Computed properties of NaScBi2Sb2 (Amm2)

NaScBi2Sb2 was modelled from NaScSb4 (Pm; itself made from CaSb2 by substitution) by replacing 50% of the Sb by Bi in an ordered pattern.

How was it computed?
PBE: plane-wave DFT, gave the structure
PET-MAD-S 1.6: machine-learned potential, relaxed for itself
r2SCAN: meta-GGA DFT, relaxed for itself

Computing times, on virtual CPUs of a shared Intel Xeon (Granite Rapids) server
Method | k-points | One run
PBE | 9×9×5 | 3.2 min on 2 CPUs
r2SCAN | 9×9×5 | 2.7 min on 1 CPU
PET-MAD-S 1.6 | n/a | under 1 s on 1 CPU
One run is the wall time to compute the 6-atom cell from scratch, at fixed geometry with those k-points, plus any analysis of its bands, orbitals and charges, which differs between methods.

The density of states is a broadened average over interpolated bands, and can be 20% or more from the value at the Fermi level itself.

Where are the atoms?
{"space_group": "Amm2 (No. 38)", "abc_angstrom": [4.326, 4.62, 16.957], "angles": [90, 90, 90], "sites": [["Na", "2b", 0.5, 0, 0.8972], ["Sc", "2a", 0, 0, 0.1032], ["Bi", "2a", 0, 0, 0.7383], ["Sb", "2b", 0.5, 0, 0.2433], ["Bi", "2a", 0, 0, 0.4459], ["Sb", "2b", 0.5, 0, 0.5722]]}

What is known of its stability?
At 0 K, PET-MAD-S 1.6 finds no imaginary vibration in a supercell of 24 atoms.

What does the calculation predict?
Property | Method and value
Formation energy (eV/atom) | PBE gives −0.305, PET-MAD-S 1.6 gives −0.377, r2SCAN gives −0.360
Volume per atom (Å³) | PBE gives 28.24, PET-MAD-S 1.6 gives 28.04, r2SCAN gives 28.10
Bulk modulus (GPa) | PET-MAD-S 1.6 gives 33
Density of states at E_F (states/eV per atom) | PBE gives 0.51, r2SCAN gives 0.43

It has no band gap in PBE, and the states at the Fermi level are mainly Bi p, Sb p and Sc d. With 12×12×6 k-points in place of 9×9×5, PBE gives a density of states at E_F of 0.42 states/eV per atom.